Magnetic moments of GdPtZn (Pnma)

The starting structure is that of CaPtAl (Pnma), with Ca replaced by Gd, and Al replaced by Zn.

Method
VASP relaxed the atoms and the lattice in PBE+U, with PBE PAW potentials (Zn, Gd, Pt), a 520 eV cutoff, Gaussian smearing of 0.1 eV, U = 6 eV on Gd f and 4×6×3 k-points along the computed cell's own vectors. The spins are collinear and spin–orbit coupling is left out, so no moment has an orbital part. An atom's moment is the part within a sphere round it, so the atoms' moments needn't add up to the cell's. In a test, a search of spin orders like the one below ended with antiparallel spins for three in four known antiferromagnets, and with parallel ones for seven in eight ferromagnets.

Computing times, on virtual CPUs of a shared Intel Xeon server
Method | k-points | Work | Runs | Total CPU time
PBE+U (VASP) | 4×6×3 | 1 cell of 12 atoms, relaxed | 13 | 29 h
A total includes any relaxation, mostly from another method's geometry, and further runs for band edges, spin states, other properties or references, whose cells and meshes can differ.

The PBE+U formation energy is against the pure elements, each relaxed by the same method, and has no fitted corrections. In a test on known compounds, such values lay typically 0.05 eV per atom from measured enthalpies, and over 0.18 in one case of ten. It doesn't show whether the crystal is stable against other compounds.

Results
Property | Method and value
Net spin moment of the 12-atom cell | PBE+U gives 0.00 μB
Formation energy | PBE+U gives −0.913 eV/atom
Volume | PBE+U gives 20.29 Å³ per atom

In PBE+U the state given has antiparallel spins that cancel, and no gap or one of under 0.1 eV. Its spins started with sizes of 7 μB on Gd. The crystal was first relaxed from a start with parallel spins, and two other patterns of signs were then tried at that geometry. The lower lay 3 meV per atom of Gd below the first state, so it was relaxed in its turn and is the one given. The first had parallel spins, with a net moment of 28.64 μB for this cell. So small a difference leaves the true order open. The relaxation kept the symmetry of the atoms and their starting spins. Any distortions of under 0.02 Å were then averaged out.

Structure
The crystal is orthorhombic (Pnma). Its 12-atom cell in extended XYZ format, in Å:
12
Lattice="7.1176 0 0 0 4.1287 0 0 0 8.2838" pbc="T T T"
Zn 0.991 1.032 7.738
Zn 4.55 1.032 4.687
Zn 6.127 3.096 0.546
Zn 2.568 3.096 3.596
Gd 0.301 1.032 2.577
Gd 3.86 1.032 1.565
Gd 6.817 3.096 5.707
Gd 3.258 3.096 6.719
Pt 1.809 1.032 5.12
Pt 5.368 1.032 7.305
Pt 5.309 3.096 3.163
Pt 1.75 3.096 0.979

Spin moments in μB, in the same order of atoms:
PBE+U: 0.00 0.00 0.00 0.00 6.91 −6.91 −6.91 6.91 0.00 0.00 0.00 0.00